Relaxed structures: Ta2Mo2CN

In Ta2Mo2CN, one Mo atom in 10 was replaced by Ti, Sb or W. All runs used one cell of 30 atoms, in which the atoms and the lattice relaxed.

Ta2Mo2CN (I-4m2), relaxed in r2SCAN:
{"group": "I-4m2", "cell": {"a": 4.368, "c": 8.023}, "sites": [["C", "2b", 0, 0, 0.5], ["Mo", "4e", 0, 0, 0.2358], ["N", "2d", 0, 0.5, 0.75], ["Ta", "4f", 0, 0.5, 0.0119]]}

Ti substituting for Mo in Ta2Mo2CN (I-4m2), 1 in 10, relaxed in PBEsol:
30
Lattice="2.1652 6.5067 4.0263 -6.4933 2.1682 -4.0263 -2.1652 -6.5067 4.0263" pbc="T T T"
N -4.341 2.172 -2.022
Ta -6.485 -0.004 -0.056
Ta -2.174 0.001 -0.101
C -6.496 -2.169 -0.002
C -2.161 2.166 0.003
Ta -4.329 -2.169 0.064
Ta -4.331 2.166 0.075
Ta -4.332 6.453 0.063
Mo -4.353 -4.331 1.94
Mo -4.306 -0.008 1.94
Mo -4.325 4.327 1.928
Mo -0.003 4.348 1.928
N -6.495 -0.003 2.021
N -2.152 -0.003 2.004
Ti 0 0 1.99
N -2.164 4.337 2.008
Mo -6.479 -2.174 2.096
Mo -2.18 -2.164 2.096
Mo -2.18 2.165 2.094
Mo -2.148 6.51 2.094
Ta -4.329 -2.169 3.943
Ta -4.319 2.167 3.925
C -4.332 0.002 4.029
C 0 0 4.024
Ta -0.008 2.172 3.971
C 0.003 4.338 4.024
Ta -2.162 -4.284 4.089
Ta -2.162 0.002 4.101
N 0.002 2.172 6.047
Mo 0 0 6.115

Sb substituting for Mo in Ta2Mo2CN (I-4m2), 1 in 10, relaxed in PBEsol:
30
Lattice="2.212 6.5024 4.0003 -6.6319 2.166 -4.0003 -2.212 -6.5024 4.0003" pbc="T T T"
N -4.206 2.174 -1.958
Ta -6.634 0.018 -0.062
Ta -2.254 0.006 -0.085
C -6.625 -2.153 0.009
C -2.189 2.166 0.025
Ta -4.435 6.462 0.05
Ta -4.422 -2.168 0.07
Ta -4.399 2.17 0.12
Sb 0 0 1.681
Mo -4.384 -4.328 1.932
Mo -4.459 -0.008 1.932
Mo -4.404 4.31 1.926
Mo -0.015 4.358 1.926
N -6.692 -0.007 2.003
N -2.426 -0.008 2.042
N -2.21 4.334 2.013
Mo -6.554 -2.187 2.105
Mo -2.29 -2.15 2.105
Mo -2.32 2.162 2.115
Mo -2.1 6.506 2.115
Ta -4.422 -2.168 3.939
C 0 0 3.898
Ta 0.002 2.148 3.938
Ta -4.377 2.16 3.916
Ta -2.197 -4.296 4.05
C -4.442 0 4.025
C -0.006 4.319 4.009
Ta -2.232 -0.004 4.12
Mo 0 0 6.044
N 0.06 2.173 6.004

W substituting for Mo in Ta2Mo2CN (I-4m2), 1 in 10, relaxed in PBEsol:
30
Lattice="2.166 6.5037 4.0121 -6.4982 2.168 -4.0121 -2.166 -6.5037 4.0121" pbc="T T T"
N -4.339 2.169 -2.004
Ta -6.498 -0.003 -0.085
Ta -2.166 0 -0.092
C -6.498 -2.168 -0.001
C -2.167 2.169 -0.001
Ta -4.332 -2.168 0.086
Ta -4.329 2.168 0.092
Ta -4.332 6.503 0.089
Mo -4.338 -4.335 1.917
Mo -4.326 0 1.917
W 0 0 1.921
Mo -4.332 4.333 1.918
Mo 0 4.339 1.918
N -6.496 0 2.007
N -2.159 -0.001 2.008
N -2.166 4.336 2.006
Mo -6.499 -2.163 2.094
Mo -2.165 -2.172 2.094
Mo -2.165 2.171 2.095
Mo -2.167 6.501 2.095
Ta -4.332 -2.168 3.926
Ta -4.332 2.168 3.92
Ta -0.001 2.171 3.927
C -4.332 -0.001 4.011
C 0 0 4.008
C 0 4.336 4.011
Ta -2.167 -4.335 4.101
Ta -2.169 0 4.104
N -0.002 2.168 6.019
Mo 0 0 6.097

W substituting for Mo in Ta2Mo2CN (I-4m2), 1 in 10, relaxed in r2SCAN:
30
Lattice="2.1825 6.5549 4.0118 -6.5474 2.1849 -4.0118 -2.1825 -6.5549 4.0118" pbc="T T T"
N -4.376 2.186 -2.004
Ta -6.547 -0.005 -0.094
Ta -2.181 0 -0.102
C -6.547 -2.186 -0.001
C -2.183 2.186 -0.001
Ta -4.365 -2.185 0.094
Ta -4.36 2.185 0.101
Ta -4.364 6.553 0.098
Mo -4.372 -4.37 1.89
Mo -4.357 0 1.89
W 0 0 1.903
Mo -4.365 4.367 1.89
Mo 0 4.373 1.89
N -6.544 -0.001 2.007
N -2.171 -0.001 2.008
N -2.182 4.37 2.006
Mo -6.549 -2.18 2.121
Mo -2.181 -2.19 2.121
Mo -2.181 2.188 2.122
Mo -2.184 6.552 2.122
Ta -4.365 -2.185 3.917
Ta -4.367 2.185 3.91
Ta -0.001 2.19 3.918
C -4.365 -0.001 4.011
C 0 0 4.007
C 0 4.371 4.011
Ta -2.183 -4.368 4.11
Ta -2.187 0 4.112
N -0.003 2.186 6.019
Mo 0 0 6.12
